Relaxed structures: CdSiSb2

The outermost plane of Sb on both faces of a (110) film of CdSiSb2 was replaced by P, As or Bi. The film has 16 atoms in its cell. They relaxed, at the in-plane lattice that an earlier step gave it.

A (110) film of CdSiSb2, about 9 Å thick (on the ordered crystal's own axes), relaxed in PBEsol:
16
Lattice="7.477 -0.0981 0 -2.0833 7.1815 0 0 0 19.9901" pbc="T T F"
Sb 1.57 4.619 6.093
Sb 6.207 0.518 6.604
Cd -0.698 3.36 7.124
Si 1.797 6.791 7.286
Cd 2.524 3.881 8.677
Si 7.381 -0.024 8.841
Sb 2.352 0.987 8.819
Sb 5.223 4.562 9.031
Sb 6.264 0.971 10.959
Si 6.339 3.567 11.149
Sb 1.31 4.577 11.171
Cd 3.565 0.291 11.313
Si 2.839 3.2 12.704
Cd -1.74 6.95 12.866
Sb 5.165 4.109 13.386
Sb 2.611 1.028 13.897

A (110) film of CdSiSb2, about 9 Å thick (on the ordered crystal's own axes), with P for the outermost Sb, relaxed in PBEsol:
16
Lattice="7.477 -0.0981 0 -2.0833 7.1815 0 0 0 20.8049" pbc="T T F"
P 1.559 4.72 6.904
Sb 6.188 0.534 7.02
Cd -0.557 3.412 7.589
Si 1.773 6.709 7.722
Cd 2.522 3.849 9.134
Sb 2.31 0.967 9.181
Si 7.346 -0.043 9.253
Sb 5.213 4.545 9.424
Sb 6.255 0.955 11.381
Si 6.304 3.548 11.552
Sb 1.269 4.558 11.624
Cd 3.564 0.258 11.671
Si 2.815 3.118 13.083
Cd -1.599 7.003 13.216
Sb 5.146 4.125 13.785
P 2.601 1.129 13.901

A (110) film of CdSiSb2, about 9 Å thick (on the ordered crystal's own axes), with As for the outermost Sb, relaxed in PBEsol:
16
Lattice="7.477 -0.0981 0 -2.0833 7.1815 0 0 0 20.8049" pbc="T T F"
As 1.581 4.683 6.759
Sb 6.191 0.536 7.016
Cd -0.596 3.398 7.57
Si 1.781 6.74 7.707
Cd 2.516 3.858 9.128
Sb 2.318 0.971 9.191
Si 7.351 -0.04 9.25
Sb 5.213 4.547 9.427
Sb 6.255 0.956 11.378
Si 6.309 3.551 11.554
Sb 1.276 4.561 11.614
Cd 3.558 0.267 11.677
Si 2.822 3.15 13.097
Cd -1.637 6.989 13.235
Sb 5.149 4.127 13.789
As 2.623 1.092 14.046

A (110) film of CdSiSb2, about 9 Å thick (on the ordered crystal's own axes), with Bi for the outermost Sb, relaxed in PBEsol:
16
Lattice="7.477 -0.0981 0 -2.0833 7.1815 0 0 0 20.8049" pbc="T T F"
Bi 1.581 4.589 6.378
Sb 6.208 0.51 7.019
Cd -0.725 3.35 7.52
Si 1.799 6.792 7.691
Cd 2.513 3.909 9.078
Sb 2.362 0.998 9.227
Si 7.393 -0.02 9.252
Sb 5.225 4.566 9.44
Sb 6.267 0.975 11.365
Si 6.351 3.571 11.553
Sb 1.32 4.588 11.578
Cd 3.554 0.319 11.727
Si 2.841 3.202 13.114
Cd -1.767 6.941 13.285
Sb 5.166 4.101 13.786
Bi 2.622 0.998 14.427
